Relaxed structures: MgAl2O4

In MgAl2O4, every Al atom was replaced by Ga or Rh. Each began in the structure of MgAl2O4, and the atoms and the lattice relaxed within its symmetry.

MgGa2O4 (Fd-3m), relaxed in PBEsol (VASP):
{"group": "Fd-3m", "origin": 2, "cell": {"a": 8.365}, "sites": [["Ga", "16d", 0, 0, 0.5], ["Mg", "8a", 0.125, 0.125, 0.125], ["O", "32e", 0.0111, 0.0111, 0.7389]]}

MgRh2O4 (Fd-3m), relaxed in PBEsol (VASP):
{"group": "Fd-3m", "origin": 2, "cell": {"a": 8.524}, "sites": [["Mg", "8a", 0.125, 0.125, 0.125], ["O", "32e", 0.0109, 0.0109, 0.7391], ["Rh", "16d", 0, 0, 0.5]]}

MgRh2O4 (Fd-3m), held on the lattice of MgAl2O4, relaxed in PBEsol (VASP):
{"group": "Fd-3m", "origin": 2, "cell": {"a": 8.106}, "sites": [["Mg", "8a", 0.125, 0.125, 0.125], ["O", "32e", 0.0071, 0.0071, 0.7429], ["Rh", "16d", 0, 0, 0.5]]}
